Relaxed structures: LaPd2Ga

In LaPd2Ga, one Ga atom in 8 was replaced by Al, Zn or In. All runs used one cell of 32 atoms, in which the atoms and the lattice relaxed.

LaPd2Ga (R-3m), relaxed in PBEsol:
{"group": "R-3m", "cell": {"a": 4.383, "c": 14.477}, "sites": [["Ga", "3b", 0, 0, 0.5], ["La", "3a", 0, 0, 0], ["Pd", "6c", 0, 0, 0.2093]]}

LaPd2Ga (R-3m), relaxed in HSE06:
{"group": "R-3m", "cell": {"a": 4.446, "c": 14.56}, "sites": [["Ga", "3b", 0, 0, 0.5], ["La", "3a", 0, 0, 0], ["Pd", "6c", 0, 0, 0.2084]]}

LaPd2Ga (R-3m), relaxed in HSE12:
{"group": "R-3m", "cell": {"a": 4.45, "c": 14.521}, "sites": [["Ga", "3b", 0, 0, 0.5], ["La", "3a", 0, 0, 0], ["Pd", "6c", 0, 0, 0.2083]]}

Al substituting for Ga in LaPd2Ga (R-3m), 1 in 8, relaxed in r2SCAN:
{"group": "R-3m", "cell": {"a": 8.825, "c": 29.548}, "sites": [["Al", "3b", 0, 0, 0.5], ["Ga", "3a", 0, 0, 0], ["Ga", "9d", 0, 0.5, 0.5], ["Ga", "9e", 0, 0.5, 0], ["La", "6c", 0, 0, 0.2502], ["La", "18h", 0.0009, 0.5005, 0.7499], ["Pd", "6c", 0, 0, 0.1462], ["Pd", "6c", 0, 0, 0.3541], ["Pd", "18h", 0.0001, 0.5001, 0.3541], ["Pd", "18h", 0.0016, 0.5008, 0.146]]}

Al substituting for Ga in LaPd2Ga (R-3m), 1 in 8, relaxed in PBEsol:
{"group": "R-3m", "cell": {"a": 8.765, "c": 28.998}, "sites": [["Al", "3b", 0, 0, 0.5], ["Ga", "3a", 0, 0, 0], ["Ga", "9d", 0, 0.5, 0.5], ["Ga", "9e", 0, 0.5, 0], ["La", "6c", 0, 0, 0.2501], ["La", "18h", 0.0009, 0.5005, 0.7499], ["Pd", "6c", 0, 0, 0.1456], ["Pd", "6c", 0, 0, 0.3547], ["Pd", "18h", 0.0002, 0.5001, 0.3546], ["Pd", "18h", 0.0014, 0.5007, 0.1454]]}

Al substituting for Ga in LaPd2Ga (R-3m), 1 in 8, relaxed in HSE06:
{"group": "R-3m", "cell": {"a": 8.886, "c": 29.177}, "sites": [["Al", "3a", 0, 0, 0], ["Ga", "3b", 0, 0, 0.5], ["Ga", "9d", 0, 0.5, 0.5], ["Ga", "9e", 0, 0.5, 0], ["La", "6c", 0, 0, 0.2499], ["La", "18h", 0.0006, 0.5003, 0.2499], ["Pd", "6c", 0, 0, 0.1458], ["Pd", "6c", 0, 0, 0.3539], ["Pd", "18h", 0.0001, 0.5, 0.8542], ["Pd", "18h", 0.0019, 0.501, 0.6459]]}

Zn substituting for Ga in LaPd2Ga (R-3m), 1 in 8, relaxed in r2SCAN:
{"group": "R-3m", "cell": {"a": 8.824, "c": 29.468}, "sites": [["Ga", "3b", 0, 0, 0.5], ["Ga", "9d", 0, 0.5, 0.5], ["Ga", "9e", 0, 0.5, 0], ["La", "6c", 0, 0, 0.2502], ["La", "18h", 0.0006, 0.5003, 0.7499], ["Pd", "6c", 0, 0, 0.1459], ["Pd", "6c", 0, 0, 0.3551], ["Pd", "18h", 0, 0.5, 0.8541], ["Pd", "18h", 0.0013, 0.5007, 0.3541], ["Zn", "3a", 0, 0, 0]]}

Zn substituting for Ga in LaPd2Ga (R-3m), 1 in 8, relaxed in PBEsol:
{"group": "R-3m", "cell": {"a": 8.763, "c": 28.931}, "sites": [["Ga", "3a", 0, 0, 0], ["Ga", "9d", 0, 0.5, 0.5], ["Ga", "9e", 0, 0.5, 0], ["La", "6c", 0, 0, 0.2497], ["La", "18h", 0.001, 0.5005, 0.2499], ["Pd", "6c", 0, 0, 0.1443], ["Pd", "6c", 0, 0, 0.3544], ["Pd", "18h", 0.0001, 0.5, 0.6453], ["Pd", "18h", 0.0013, 0.5007, 0.8546], ["Zn", "3b", 0, 0, 0.5]]}

Zn substituting for Ga in LaPd2Ga (R-3m), 1 in 8, relaxed in HSE06:
{"group": "R-3m", "cell": {"a": 8.892, "c": 29.098}, "sites": [["Ga", "3a", 0, 0, 0], ["Ga", "9d", 0, 0.5, 0.5], ["Ga", "9e", 0, 0.5, 0], ["La", "6c", 0, 0, 0.2497], ["La", "18h", 0.0009, 0.5004, 0.25], ["Pd", "6c", 0, 0, 0.1443], ["Pd", "6c", 0, 0, 0.3538], ["Pd", "18h", 0.0002, 0.5001, 0.6457], ["Pd", "18h", 0.0025, 0.5012, 0.8542], ["Zn", "3b", 0, 0, 0.5]]}

In substituting for Ga in LaPd2Ga (R-3m), 1 in 8, relaxed in r2SCAN:
{"group": "R-3m", "cell": {"a": 8.894, "c": 29.361}, "sites": [["Ga", "3b", 0, 0, 0.5], ["Ga", "9d", 0, 0.5, 0.5], ["Ga", "9e", 0, 0.5, 0], ["In", "3a", 0, 0, 0], ["La", "6c", 0, 0, 0.2494], ["La", "18h", 0.0036, 0.5018, 0.2497], ["Pd", "6c", 0, 0, 0.1453], ["Pd", "6c", 0, 0, 0.3554], ["Pd", "18h", 0.0006, 0.5003, 0.8536], ["Pd", "18h", 0.0099, 0.505, 0.3546]]}

In substituting for Ga in LaPd2Ga (R-3m), 1 in 8, relaxed in PBEsol:
{"group": "R-3m", "cell": {"a": 8.83, "c": 28.829}, "sites": [["Ga", "3a", 0, 0, 0], ["Ga", "9d", 0, 0.5, 0.5], ["Ga", "9e", 0, 0.5, 0], ["In", "3b", 0, 0, 0.5], ["La", "6c", 0, 0, 0.2507], ["La", "18h", 0.0037, 0.5018, 0.7498], ["Pd", "6c", 0, 0, 0.1443], ["Pd", "6c", 0, 0, 0.3554], ["Pd", "18h", 0.0006, 0.5003, 0.3542], ["Pd", "18h", 0.0097, 0.5048, 0.8552]]}

In substituting for Ga in LaPd2Ga (R-3m), 1 in 8, relaxed in HSE06:
{"group": "R-3m", "cell": {"a": 8.955, "c": 29.007}, "sites": [["Ga", "3b", 0, 0, 0.5], ["Ga", "9d", 0, 0.5, 0.5], ["Ga", "9e", 0, 0.5, 0], ["In", "3a", 0, 0, 0], ["La", "6c", 0, 0, 0.2494], ["La", "18h", 0.0037, 0.5019, 0.2497], ["Pd", "6c", 0, 0, 0.1453], ["Pd", "6c", 0, 0, 0.3553], ["Pd", "18h", 0.0004, 0.5002, 0.8538], ["Pd", "18h", 0.0093, 0.5047, 0.3547]]}

In substituting for Ga in LaPd2Ga (R-3m), 1 in 8, relaxed in HSE12:
{"group": "R-3m", "cell": {"a": 8.962, "c": 28.936}, "sites": [["Ga", "3b", 0, 0, 0.5], ["Ga", "9d", 0, 0.5, 0.5], ["Ga", "9e", 0, 0.5, 0], ["In", "3a", 0, 0, 0], ["La", "6c", 0, 0, 0.2494], ["La", "18h", 0.0037, 0.5019, 0.2497], ["Pd", "6c", 0, 0, 0.1453], ["Pd", "6c", 0, 0, 0.3552], ["Pd", "18h", 0.0004, 0.5002, 0.8538], ["Pd", "18h", 0.0092, 0.5046, 0.3547]]}
